Relaxed structures: Ta2WMoC2

In Ta2WMoC2, every Mo atom was replaced by Ti, V or Nb. Each began in the structure of Ta2WMoC2, and the atoms and the lattice relaxed within its symmetry.

Ta2WMoC2 (Pm), relaxed in PBEsol:
{"group": "Pm", "cell": {"a": 4.75, "b": 3.07, "c": 5.314, "beta": 90.28}, "sites": [["C", "1a", 0.5001, 0, 0.0021], ["C", "1b", 0.4999, 0.5, 0.4981], ["Mo", "1a", 0.7433, 0, 0.668], ["Ta", "1b", 0.2425, 0.5, 0.8295], ["Ta", "1b", 0.7606, 0.5, 0.1703], ["W", "1a", 0.2536, 0, 0.3321]]}

Ta2WTiC2 (Pm), relaxed in r2SCAN:
{"group": "Pm", "cell": {"a": 4.872, "b": 3.062, "c": 5.296, "beta": 90.53}, "sites": [["C", "1a", 0.5016, 0, 0.001], ["C", "1b", 0.5014, 0.5, 0.4988], ["Ta", "1b", 0.2443, 0.5, 0.8292], ["Ta", "1b", 0.7588, 0.5, 0.1703], ["Ti", "1a", 0.7457, 0, 0.6681], ["W", "1a", 0.2482, 0, 0.3327]]}

Ta2WTiC2 (Pm), relaxed in PBEsol:
{"group": "Pm", "cell": {"a": 4.848, "b": 3.048, "c": 5.266, "beta": 90.68}, "sites": [["C", "1a", 0.5014, 0, 0.0007], ["C", "1b", 0.5016, 0.5, 0.4991], ["Ta", "1b", 0.2437, 0.5, 0.8286], ["Ta", "1b", 0.7589, 0.5, 0.1708], ["Ti", "1a", 0.7445, 0, 0.6686], ["W", "1a", 0.2498, 0, 0.3322]]}

Ta2WVC2 (Pm), relaxed in PBEsol:
{"group": "Pm", "cell": {"a": 4.751, "b": 3.033, "c": 5.23, "beta": 91.04}, "sites": [["C", "1a", 0.5024, 0, 0.9956], ["C", "1b", 0.5093, 0.5, 0.5047], ["Ta", "1b", 0.2361, 0.5, 0.8244], ["Ta", "1b", 0.7624, 0.5, 0.1728], ["V", "1a", 0.7341, 0, 0.6717], ["W", "1a", 0.2557, 0, 0.3309]]}

Ta2WNbC2 (Pm), relaxed in PBEsol:
{"group": "Pm", "cell": {"a": 4.838, "b": 3.086, "c": 5.346, "beta": 90.14}, "sites": [["C", "1a", 0.499, 0, 0.0033], ["C", "1b", 0.4952, 0.5, 0.4964], ["Nb", "1a", 0.749, 0, 0.6663], ["Ta", "1b", 0.2467, 0.5, 0.8326], ["Ta", "1b", 0.7567, 0.5, 0.169], ["W", "1a", 0.2533, 0, 0.3324]]}
